Relaxed structures: HfSnO4

Films of HfSnO4 with (100) faces were cut to different thicknesses. Each has the bulk's composition, and bare surfaces. Indices refer to the conventional cell of the ordered crystal (Cmmm). On the tetragonal axes of the simpler crystal in which Sn and Hf aren't told apart, (100) is of the type {110}. The in-plane lattice was held at the bulk's, and all atoms relaxed.

The (100) surface of HfSnO4 (Cmmm), 3.4 Å film, relaxed in PBE (VASP):
6
Lattice="6.8973 0 0 0 3.2226 0 0 0 15.6496" pbc="T T F"
O 0 0 6.553
Sn 3.449 0 7.825
Hf 0 1.611 7.825
O 2.169 1.611 7.825
O 4.728 1.611 7.825
O 0 0 9.097

The (100) surface of HfSnO4 (Cmmm), 6.8 Å film, relaxed in PBE (VASP):
12
Lattice="6.8973 0 0 0 3.2226 0 0 0 19.0731" pbc="T T F"
O 0 0 6.364
Hf 0 1.611 7.481
O 2.152 1.611 7.692
O 4.745 1.611 7.692
Sn 3.449 0 8.085
O 0 0 9.005
O 3.449 0 10.068
Sn 0 0 10.988
O 1.296 1.611 11.381
O 5.601 1.611 11.381
Hf 3.449 1.611 11.592
O 3.449 0 12.709

The (100) surface of HfSnO4 (Cmmm), 10.3 Å film, relaxed in PBE (VASP):
18
Lattice="6.8973 0 0 0 3.2226 0 0 0 22.4965" pbc="T T F"
O 0 0 6.551
O 2.166 1.611 7.619
O 4.731 1.611 7.619
Hf 0 1.611 7.686
Sn 3.449 0 7.897
O 0 0 9.177
O 3.449 0 9.915
Sn 0 0 11.248
O 1.388 1.611 11.248
Hf 3.449 1.611 11.248
O 5.509 1.611 11.248
O 3.449 0 12.582
O 0 0 13.32
Sn 3.449 0 14.6
Hf 0 1.611 14.811
O 2.166 1.611 14.877
O 4.731 1.611 14.877
O 0 0 15.946

The (100) surface of HfSnO4 (Cmmm), 13.7 Å film, relaxed in PBE (VASP):
24
Lattice="6.8973 0 0 0 3.2226 0 0 0 25.92" pbc="T T F"
O 0 0 6.439
Hf 0 1.611 7.568
O 2.164 1.611 7.665
O 4.734 1.611 7.665
Sn 3.449 0 7.996
O 0 0 9.066
O 3.449 0 10.004
Sn 0 0 11.097
O 1.361 1.611 11.233
O 5.536 1.611 11.233
Hf 3.449 1.611 11.397
O 3.449 0 12.664
O 0 0 13.256
Hf 0 1.611 14.523
O 2.087 1.611 14.687
O 4.81 1.611 14.687
Sn 3.449 0 14.823
O 0 0 15.916
O 3.449 0 16.854
Sn 0 0 17.924
O 1.285 1.611 18.255
O 5.612 1.611 18.255
Hf 3.449 1.611 18.352
O 3.449 0 19.481
